Tetragonal CaMg2Cd3 from first principles

This crystal was built from CaMg2Au3 (P4/mmm) by replacing Au by Ag, then replacing Ag by Cd.

Our DFT code relaxed the cell in r2SCAN, with our DFT code's soft PAW datasets, plane waves to 500 eV, Gaussian smearing of 0.1 eV. A copy was also relaxed with the hybrid HSE06 (our DFT code), PBEsol (our DFT code) and the machine-learned potential MACE-MPA-0.

Computing times, on virtual CPUs of a shared AMD EPYC server
Method | k-points | One run
r2SCAN (our DFT code) | 12×12×4 | 67 s on 1 CPU
r2SCAN (VASP) | 12×12×4 | not given
PBEsol (our DFT code) | 12×12×4 | 34 s on 1 CPU
r2SCAN (our DFT code, second run) | 12×12×4 | 42 s on 1 CPU
HSE06 (our DFT code) | 10×10×3 | 36 s on 6 CPUs
MACE-MPA-0 | n/a | under 1 s on 1 CPU
One run is the wall time to compute the 6-atom cell from scratch, at fixed geometry with those k-points, plus any analysis of its bands, orbitals and charges, which differs between methods.

HSE06 tends to make a metal's bands too wide and its moments too large, so a GGA is often nearer to measurement. The density of states is a broadened average over interpolated bands, and can be 20% or more from the value at the Fermi level itself.

Property | r2SCAN | HSE06 | PBEsol | MACE-MPA-0
Formation energy (eV/atom) | −0.204 | −0.194 | −0.210 | −0.202
Volume per atom (Å³) | 23.03 | 23.68 | 22.49 | 23.78
Bulk modulus (GPa) | n/a | n/a | 44 | 33
Density of states at E_F (states/eV per atom) | 0.34 | 0.30 | 0.36 | n/a
Highest phonon at Γ (cm⁻¹) | 199 | 194 | 199 | 167

It has no band gap in r2SCAN. It has none in HSE06 either.

At 0 K, r2SCAN finds no imaginary vibration at the zone centre, though MACE-MPA-0 finds a vibration that is very soft or unstable.

The crystal is tetragonal, P4/mmm (No. 123), with a = 3.550 Å, c = 10.964 Å. Its sites are Mg 2g (0, 0, 0.3449); Ca 1a (0, 0, 0); Cd 1d (1/2, 1/2, 1/2), 2h (1/2, 1/2, 0.1941).